Monoclinic HfTaNb2N4 from first principles

The starting structure is that of NbN (Fm-3m), with 1/4 of the Nb replaced by Ta and 1/4 of the Nb replaced by Hf in one ordered arrangement.

Method
r2SCAN: meta-GGA DFT (VASP), gave the structure
PBE: plane-wave DFT (VASP), relaxed for itself
PET-OMAD-S: machine-learned potential, relaxed for itself

Computing times, on virtual CPUs of a shared server
Method | k-points | One run
r2SCAN (VASP) | 8×12×8 | not given
r2SCAN (GPAW) | 8×12×8 | 14 min on 8 CPUs
PBE (VASP) | 8×12×8 | not given
revTPSS (VASP) | 8×12×8 | not given
PET-OMAD-S | n/a | under 1 s on 1 CPU
One run is the wall time to compute the 8-atom cell from scratch, at fixed geometry with those k-points, plus any analysis of its bands, orbitals and charges, which differs between methods.

A machine-learned potential finds that this structure, once disturbed, distorts and gains at least 30 meV per atom. The density of states is a broadened average over interpolated bands, and can be 20% or more from the value at the Fermi level itself. The k-mesh alone can make changes of about 3% in the density of states, so its trend here is hardly resolved.

Properties
Method | Formation energy (eV/atom) | Volume per atom (Å³) | Bulk modulus (GPa) | Density of states at E_F (states/eV per atom)
r2SCAN | −1.345 | 10.92 | n/a | 0.38
PBE | −1.171 | 11.01 | n/a | 0.40
PET-OMAD-S | −1.357 | 10.69 | 305 | n/a

It has no band gap in r2SCAN, and the states at the Fermi level are mainly Nb d and Ta d.

Stability
At 0 K, PET-OMAD-S finds it unstable, with imaginary vibration at the zone centre (down to 239i cm⁻¹).

Structure
data_HfTaNb2N4
_symmetry_space_group_name_H-M 'P2/m'
_symmetry_Int_Tables_number 10
_cell_length_a 5.423
_cell_length_b 3.138
_cell_length_c 5.444
_cell_angle_alpha 90
_cell_angle_beta 109.41
_cell_angle_gamma 90
loop_
_atom_site_label
_atom_site_fract_x
_atom_site_fract_y
_atom_site_fract_z
N1 0.2443 0 0.2398
N2 0.7488 0.5 0.2402
Nb1 0 0 0.5
Nb2 0.5 0.5 0.5
Hf1 0.5 0 0
Ta1 0 0.5 0